Relaxed structures: BaNiCu2

In BaNiCu2, every Ni atom was replaced by Co, Ir or Au. Each began in the structure of BaNiCu2, and the atoms and the lattice relaxed within its symmetry.

BaNiCu2 (R-3m), relaxed in PBEsol:
{"group": "R-3m", "cell": {"a": 4.152, "c": 16.017}, "sites": [["Ba", "3a", 0, 0, 0], ["Cu", "6c", 0, 0, 0.1859], ["Ni", "3b", 0, 0, 0.5]]}

BaNiCu2 (R-3m), relaxed in r2SCAN+rVV10:
{"group": "R-3m", "cell": {"a": 4.159, "c": 16.186}, "sites": [["Ba", "3a", 0, 0, 0], ["Cu", "6c", 0, 0, 0.1856], ["Ni", "3b", 0, 0, 0.5]]}

BaNiCu2 (R-3m), relaxed in HSE06:
{"group": "R-3m", "cell": {"a": 4.247, "c": 16.215}, "sites": [["Ba", "3a", 0, 0, 0], ["Cu", "6c", 0, 0, 0.1866], ["Ni", "3b", 0, 0, 0.5]]}

BaNiCu2 (R-3m), relaxed in HISS:
{"group": "R-3m", "cell": {"a": 4.251, "c": 16.166}, "sites": [["Ba", "3a", 0, 0, 0], ["Cu", "6c", 0, 0, 0.1866], ["Ni", "3b", 0, 0, 0.5]]}

BaCoCu2 (R-3m), spin-polarized, relaxed in PBEsol:
{"group": "R-3m", "cell": {"a": 4.132, "c": 16.164}, "sites": [["Ba", "3a", 0, 0, 0], ["Co", "3b", 0, 0, 0.5], ["Cu", "6c", 0, 0, 0.1858]]}

BaCoCu2 (R-3m), spin-polarized, relaxed in r2SCAN+rVV10:
{"group": "R-3m", "cell": {"a": 4.186, "c": 16.888}, "sites": [["Ba", "3a", 0, 0, 0], ["Co", "3b", 0, 0, 0.5], ["Cu", "6c", 0, 0, 0.1876]]}

BaIrCu2 (R-3m), relaxed in PBEsol:
{"group": "R-3m", "cell": {"a": 4.272, "c": 15.919}, "sites": [["Ba", "3a", 0, 0, 0], ["Cu", "6c", 0, 0, 0.1865], ["Ir", "3b", 0, 0, 0.5]]}

BaIrCu2 (R-3m), relaxed in r2SCAN+rVV10:
{"group": "R-3m", "cell": {"a": 4.28, "c": 16.037}, "sites": [["Ba", "3a", 0, 0, 0], ["Cu", "6c", 0, 0, 0.1862], ["Ir", "3b", 0, 0, 0.5]]}

BaIrCu2 (R-3m), relaxed in HISS:
{"group": "R-3m", "cell": {"a": 4.336, "c": 15.926}, "sites": [["Ba", "3a", 0, 0, 0], ["Cu", "6c", 0, 0, 0.1867], ["Ir", "3b", 0, 0, 0.5]]}

BaAuCu2 (R-3m), relaxed in PBEsol:
{"group": "R-3m", "cell": {"a": 4.407, "c": 15.933}, "sites": [["Au", "3b", 0, 0, 0.5], ["Ba", "3a", 0, 0, 0], ["Cu", "6c", 0, 0, 0.1888]]}

BaAuCu2 (R-3m), relaxed in r2SCAN+rVV10:
{"group": "R-3m", "cell": {"a": 4.415, "c": 16.093}, "sites": [["Au", "3b", 0, 0, 0.5], ["Ba", "3a", 0, 0, 0], ["Cu", "6c", 0, 0, 0.1891]]}

BaAuCu2 (R-3m), relaxed in HSE06:
{"group": "R-3m", "cell": {"a": 4.499, "c": 16.305}, "sites": [["Au", "3b", 0, 0, 0.5], ["Ba", "3a", 0, 0, 0], ["Cu", "6c", 0, 0, 0.1893]]}

BaAuCu2 (R-3m), relaxed in HISS:
{"group": "R-3m", "cell": {"a": 4.504, "c": 16.287}, "sites": [["Au", "3b", 0, 0, 0.5], ["Ba", "3a", 0, 0, 0], ["Cu", "6c", 0, 0, 0.189]]}

BaIrCu2 (R-3m), held on the lattice of BaNiCu2, relaxed in r2SCAN:
{"group": "R-3m", "cell": {"a": 4.18, "c": 16.315}, "sites": [["Ba", "3a", 0, 0, 0], ["Cu", "6c", 0, 0, 0.1883], ["Ir", "3b", 0, 0, 0.5]]}

BaIrCu2 (R-3m), held on the lattice of BaNiCu2, relaxed in PBEsol:
{"group": "R-3m", "cell": {"a": 4.152, "c": 16.019}, "sites": [["Ba", "3a", 0, 0, 0], ["Cu", "6c", 0, 0, 0.1897], ["Ir", "3b", 0, 0, 0.5]]}

BaIrCu2 (R-3m), held on the lattice of BaNiCu2, relaxed in r2SCAN+rVV10:
{"group": "R-3m", "cell": {"a": 4.159, "c": 16.186}, "sites": [["Ba", "3a", 0, 0, 0], ["Cu", "6c", 0, 0, 0.1892], ["Ir", "3b", 0, 0, 0.5]]}

BaIrCu2 (R-3m), held on the lattice of BaNiCu2, relaxed in HISS:
{"group": "R-3m", "cell": {"a": 4.251, "c": 16.168}, "sites": [["Ba", "3a", 0, 0, 0], ["Cu", "6c", 0, 0, 0.1876], ["Ir", "3b", 0, 0, 0.5]]}
